Relaxed structures: MoNi4

Biaxial strain was applied to MoNi4 in the (001) plane. Positive strain is tensile. The atoms and the rest of the lattice relaxed, so that the only stress is the imposed one.

MoNi4 (I4/m), relaxed in PBE (VASP):
{"group": "I4/m", "cell": {"a": 5.731, "c": 3.558}, "sites": [["Mo", "2a", 0, 0, 0], ["Ni", "8h", 0.0997, 0.6993, 0.5]]}

MoNi4 (I4/m), +0.5% biaxial strain in the (001) plane, relaxed in PBE (VASP):
{"group": "I4/m", "cell": {"a": 5.76, "c": 3.536}, "sites": [["Mo", "2a", 0, 0, 0], ["Ni", "8h", 0.0998, 0.6994, 0.5]]}

MoNi4 (I4/m), +1% biaxial strain in the (001) plane, relaxed in PBE (VASP):
{"group": "I4/m", "cell": {"a": 5.789, "c": 3.514}, "sites": [["Mo", "2a", 0, 0, 0], ["Ni", "8h", 0.0999, 0.6994, 0.5]]}

MoNi4 (I4/m), +1.5% biaxial strain in the (001) plane, relaxed in PBE (VASP):
{"group": "I4/m", "cell": {"a": 5.817, "c": 3.491}, "sites": [["Mo", "2a", 0, 0, 0], ["Ni", "8h", 0.1, 0.6994, 0.5]]}

MoNi4 (I4/m), +1.5% biaxial strain in the (001) plane, other dimensions held, relaxed in PBE (VASP):
{"group": "I4/m", "cell": {"a": 5.817, "c": 3.558}, "sites": [["Mo", "2a", 0, 0, 0], ["Ni", "8h", 0.1001, 0.7, 0.5]]}
